Computed properties of GaAl6BN8 (P-4m2)

The starting structure is that of GaAl3N4 (P-43m), with 1/2 of the Ga replaced by B in one ordered arrangement.

Method
The geometry is from r2SCAN (VASP, 520 eV cutoff) under symmetry constraints. Single-point runs followed with the hybrid HSE06 (VASP).

Computing times, on virtual CPUs of a shared Intel Xeon server
Method | k-points | One run
r2SCAN (VASP) | 4×4×6 | 2.8 min on 1 CPU
mBJ (VASP) | 4×4×6 | 2.9 min on 1 CPU
TM (VASP) | 4×4×6 | 3.4 min on 1 CPU
M06-HF (VASP) | 2×2×3 | 15 min on 1 CPU
HSE06 (VASP) | 2×2×3 | 6 min on 1 CPU
HSE06+BSE (VASP) | 5×5×7 | 11 min on 16 CPUs
One run is the wall time to compute the 16-atom cell from scratch, at fixed geometry with those k-points, plus any analysis of its bands, orbitals and charges, which differs between methods. The time of a method with +BSE in its name includes its semilocal bands and screening, but not the run whose gap it borrows.

For the thermal conductivity, force constants were fitted to randomly displaced supercells, with k-meshes of their own, for the phonons' Boltzmann equation with three-phonon, four-phonon and isotope scattering. The crystal is perfect, ordered and at its 0 K volume, and conduction and scattering by electrons are left out. With r2SCAN or PBEsol, half of about 90 measured crystals came within a fifth and nine in ten within a factor of 2, not counting the softest and most anharmonic, for which no value is given. Where no program gave Born charges under r2SCAN, PBEsol's were used, which in eleven tests changed a value by up to 4%. A random alloy can conduct several times less than an ordered one, and tens of times less if its masses differ widely. A learned potential lacks long-range dipole forces, and is typically 10 to 25% from DFT.

Properties
Band gap (eV): r2SCAN gives 3.83, HSE06 gives 4.50
Formation energy (eV/atom): r2SCAN gives −1.391
Volume per atom (Å³): r2SCAN gives 9.91
Mean lattice thermal conductivity at 300 K (W/(m K)): r2SCAN gives 64.4

In r2SCAN the gap is direct; the valence edge is mainly N p; the conduction edge is mainly Al p and N s. M06-HF typically makes a semiconductor's gap 4.5 eV too wide. The hybrid M06-HF in the program VASP disagrees on the band gap, giving 9.97 eV. Excitons were added by the Bethe-Salpeter equation (HSE06+BSE, in VASP), on PBEsol bands moved rigidly to the gap of HSE06. The equation's k-mesh and limited bands can put its refractive index 5% off, or 10% near the absorption edge. HSE06's gap is often 1 to 3 eV too narrow in a wide-gap crystal, and about 1 eV in a thin film, which puts the excitons too low by as much, and an index up to 15% too high. In HSE06+BSE, the mean refractive index at 589 nm is 2.24.

Stability
At 0 K, r2SCAN finds no imaginary vibration at the zone centre.

Structure
The crystal is tetragonal, P-4m2 (No. 115), with a = 6.087 Å, c = 4.279 Å. Its sites are B 1a (0, 0, 0); N 4k (0.241, 1/2, 0.267), 4j (0.225, 0, 0.221); Al 4i (0.241, 0.241, 1/2), 2g (0, 1/2, 0.004); Ga 1b (1/2, 1/2, 0).